Relaxed structures from a DFT study of Fe on Si's site in Si (Fd-3m)

They can include metastable forms and reference structures, such as a clean host or a free molecule. Learned potentials proposed many of the starting structures, and made any amorphous part.

A periodic cell (FeSi53, charge -1, net moment 3 μB), relaxed in DD-RSH-CAM:
54
Lattice="8.1665 -8.1665 0 8.1665 0 8.1665 0 -8.1665 8.1665" pbc="T T T"
Si 4.763 -3.403 2.016
Si 7.458 -6.09 2.141
Si 2.072 -0.711 2.142
Si 8.846 -10.223 3.425
Si 6.114 -7.484 3.424
Si 3.403 -4.764 3.396
Si 7.485 -8.849 4.768
Si 4.756 -6.135 4.761
Si 10.214 -6.118 4.77
Si 2.032 -3.413 4.762
Si 7.495 -3.394 4.759
Si 4.77 -0.671 4.759
Si 8.879 -12.937 6.116
Si 6.121 -10.21 6.135
Si 11.574 -10.214 6.122
Si 3.397 -7.453 6.115
Si 8.849 -7.484 6.132
Si 6.119 -4.759 6.122
Si 2.057 -6.111 7.45
Si 7.468 -0.696 7.44
Si 7.503 -11.578 7.471
Si 4.752 -8.829 7.471
Si 10.214 -8.849 7.482
Si 7.483 -6.12 7.482
Si 12.946 -6.139 7.471
Si 4.764 -3.403 7.498
Si 10.193 -3.389 7.471
Si 6.153 -12.954 8.836
Si 11.559 -12.94 8.796
Si 3.376 -10.181 8.836
Si 8.853 -10.216 8.85
Si 14.303 -10.197 8.796
Si 6.115 -7.48 8.85
Si 11.58 -7.489 8.849
Si 8.843 -4.754 8.849
Fe 8.842 -15.659 8.861
Si 10.222 -11.585 10.191
Si 12.956 -8.851 10.189
Si 7.487 -8.845 10.193
Si 4.743 -6.114 10.19
Si 10.208 -6.125 10.194
Si 7.478 -3.381 10.19
Si 11.582 -15.649 11.59
Si 8.853 -12.913 11.59
Si 14.294 -12.932 11.556
Si 6.123 -10.208 11.56
Si 11.572 -10.201 11.556
Si 8.847 -7.485 11.566
Si 12.933 -11.567 12.916
Si 10.211 -8.845 12.926
Si 7.487 -6.123 12.927
Si 14.295 -15.682 14.276
Si 11.576 -12.924 14.303
Si 8.818 -10.204 14.277

A periodic cell (FeSi53, charge -1, net moment 5 μB), relaxed in DD-RSH-CAM:
54
Lattice="8.1665 -8.1665 0 8.1665 0 8.1665 0 -8.1665 8.1665" pbc="T T T"
Si 4.764 -3.402 2.022
Si 7.445 -6.08 2.097
Si 2.086 -0.721 2.097
Si 8.857 -10.218 3.413
Si 6.114 -7.474 3.412
Si 3.405 -4.761 3.41
Si 7.49 -8.842 4.749
Si 4.755 -6.14 4.765
Si 10.209 -6.125 4.751
Si 2.026 -3.41 4.766
Si 7.502 -3.395 4.764
Si 4.771 -0.664 4.764
Si 8.866 -12.937 6.126
Si 6.129 -10.203 6.122
Si 11.575 -10.215 6.121
Si 3.396 -7.465 6.126
Si 8.848 -7.484 6.125
Si 6.118 -4.758 6.12
Si 7.491 -11.576 7.471
Si 4.756 -8.842 7.47
Si 10.213 -8.849 7.477
Si 2.054 -6.113 7.46
Si 7.483 -6.12 7.477
Si 12.94 -6.127 7.47
Si 4.763 -3.403 7.496
Si 10.206 -3.392 7.471
Si 7.47 -0.695 7.453
Si 6.127 -12.931 8.848
Si 11.565 -12.935 8.813
Si 3.402 -10.205 8.848
Si 8.845 -10.21 8.844
Si 14.294 -10.204 8.812
Si 6.123 -7.488 8.845
Si 11.573 -7.481 8.844
Si 8.851 -4.76 8.845
Fe 8.841 -15.659 8.902
Si 10.211 -11.579 10.19
Si 7.486 -8.847 10.205
Si 12.946 -8.844 10.189
Si 4.753 -6.122 10.19
Si 10.21 -6.123 10.204
Si 7.487 -3.387 10.189
Si 11.582 -15.659 11.579
Si 8.842 -12.918 11.579
Si 14.294 -12.929 11.552
Si 6.122 -10.21 11.575
Si 11.571 -10.205 11.553
Si 8.847 -7.485 11.576
Si 12.933 -11.566 12.915
Si 10.216 -8.85 12.926
Si 7.482 -6.118 12.927
Si 14.297 -15.669 14.288
Si 11.569 -12.93 14.289
Si 8.831 -10.202 14.288

A periodic cell (FeSi53, charge -1, net moment 5 μB), relaxed in HSE06:
54
Lattice="8.1665 -8.1665 0 8.1665 0 8.1665 0 -8.1665 8.1665" pbc="T T T"
Si 4.764 -3.402 2.032
Si 7.458 -6.094 2.063
Si 2.072 -0.709 2.063
Si 8.862 -10.21 3.404
Si 6.123 -7.469 3.403
Si 3.401 -4.765 3.409
Si 7.488 -8.844 4.746
Si 10.21 -6.123 4.747
Si 4.756 -6.139 4.766
Si 2.027 -3.41 4.766
Si 7.5 -3.395 4.765
Si 4.772 -0.666 4.764
Si 8.869 -12.941 6.134
Si 6.126 -10.206 6.12
Si 11.572 -10.211 6.123
Si 3.392 -7.462 6.134
Si 8.848 -7.485 6.119
Si 6.12 -4.76 6.124
Si 7.491 -11.573 7.473
Si 4.759 -8.841 7.473
Si 10.21 -8.847 7.478
Si 2.029 -6.137 7.485
Si 7.486 -6.123 7.478
Si 12.938 -6.127 7.475
Si 4.763 -3.402 7.495
Si 10.207 -3.396 7.474
Si 7.494 -0.671 7.478
Si 6.123 -12.925 8.848
Si 11.558 -12.942 8.807
Si 3.408 -10.21 8.847
Si 8.85 -10.213 8.848
Si 14.302 -10.198 8.808
Si 6.119 -7.482 8.847
Si 11.575 -7.487 8.847
Si 8.845 -4.757 8.847
Fe 8.843 -15.657 8.902
Si 10.215 -11.584 10.194
Si 7.487 -8.846 10.198
Si 12.95 -8.847 10.193
Si 4.748 -6.119 10.194
Si 10.209 -6.123 10.198
Si 7.485 -3.383 10.194
Si 11.573 -15.665 11.57
Si 8.836 -12.926 11.569
Si 14.298 -12.934 11.557
Si 6.127 -10.206 11.573
Si 11.566 -10.2 11.557
Si 8.848 -7.485 11.569
Si 12.932 -11.567 12.91
Si 10.21 -8.843 12.932
Si 7.489 -6.124 12.931
Si 14.301 -15.67 14.297
Si 11.572 -12.928 14.287
Si 8.831 -10.198 14.298
